RbTlS2 (P-6m2)

The starting structure is a calculated one from the Alexandria database (agm003138531).

Method
The geometry is from HSE06 (VASP, 450 eV cutoff) under symmetry constraints. Single-point runs followed with RPA@r2SCAN (VASP). Values from r2SCAN (VASP) follow a separate relaxation.

Computing times, on virtual CPUs of a shared Intel Xeon server
Method | k-points | One run
HSE06 (VASP) | 5×5×4 | not given
r2SCAN (VASP) | 7×7×5 | not given
SCAN (GPAW) | 7×7×5 | 65 s on 2 CPUs
SCAN+rVV10 (VASP) | 7×7×5 | not given
TPSSh (VASP) | 4×4×3 | not given
RPA@r2SCAN (VASP) | n/a | not given
One run is the wall time to compute the 4-atom cell from scratch, at fixed geometry with those k-points, plus any analysis of its bands, orbitals and charges, which differs between methods. Semilocal runs correct the energies, forces and stresses of HSE06 (VASP) and TPSSh (VASP) for a coarse k-mesh, and a single run's time leaves them out. The RPA's time for a cell covers about twenty starts of its program, on the primitive cell and several k-meshes, which count as one run.

Spin-orbit coupling is left out of the properties listed below, though the crystal holds Tl. The formation energy's elemental references include the S8 molecule. The RPA's numerical error is about 5 meV per atom in a crystal with a clear gap and 15 in one without, or at times three times that, so it doesn't resolve smaller differences.

Properties
Property | Method and value
Band gap (eV) | HSE06 gives 2.19, r2SCAN gives 1.60
Formation energy (eV/atom) | HSE06 gives −0.638, r2SCAN gives −0.725, RPA@r2SCAN gives −0.789
Volume per atom (Å³) | HSE06 gives 33.10, r2SCAN gives 32.36
Harmonic-mean electron mass (m_e) | r2SCAN gives 0.336

In HSE06 the gap is indirect; the valence edge is mainly S p. PBEsol+D3(BJ) in the program GPAW disagrees on the volume per atom, giving 28.70 Å³.

Stability
At 0 K, PBEsol in the program Quantum ESPRESSO finds no imaginary vibration at the zone centre.

Structure
The crystal is hexagonal (P-6m2). Its primitive cell in extended XYZ format, in Å:
4
Lattice="5.1434 0 0 -2.5717 4.4544 0 0 0 5.7782" pbc="T T T"
S 2.572 1.485 1.845
S 2.572 1.485 3.934
Rb 0 0 0
Tl 0 2.97 2.889